Computed properties of In6AlAs4Sb3 (Imm2)

The starting structure is that of InAs (F-43m), with 1/7 of the In replaced by Al and 3/7 of the As replaced by Sb in one ordered arrangement.

How was it computed?
The geometry is from LDA (VASP, 450 eV cutoff) under symmetry constraints. Values from the machine-learned potential PET-OMat-S follow a separate relaxation.

Computing times, on virtual CPUs of a shared server
Method | k-points | One run
LDA (VASP) | 5×5×5 | 2.3 min on 6 CPUs
PET-OMat-S | n/a | under 1 s on 1 CPU
One run is the wall time to compute the 14-atom cell from scratch, at fixed geometry with those k-points, plus any analysis of its bands, orbitals and charges, which differs between methods.

What does the calculation predict?
Method | Formation energy (eV/atom) | Bulk modulus (GPa)
LDA | −0.145 | n/a
PET-OMat-S | −0.180 | 44

What is known of its stability?
At 0 K, PET-OMat-S finds no imaginary vibration in a supercell of 56 atoms.

Where are the atoms?
The crystal is orthorhombic (Imm2). Its primitive cell in POSCAR format:
In6AlAs4Sb3
1.0
0 -4.3696 0
-4.3841 0 0
2.192 -2.1848 -21.4257
Al As In Sb
1 4 6 3
Direct
0.9583 0.5417 0.0834
0.429 0.571 0.142
0.8604 0.1396 0.2792
0.2921 0.7079 0.4158
0.5666 0.4334 0.8668
0.3946 0.1054 0.2109
0.8264 0.6736 0.3472
0.258 0.242 0.484
0.6795 0.8205 0.641
0.101 0.399 0.798
0.5324 0.9676 0.9351
0.9929 0.0071 0.0141
0.7186 0.2814 0.5629
0.1402 0.8598 0.7197

Al has 2 As at 2.52 and 2 Sb at 2.65 Å.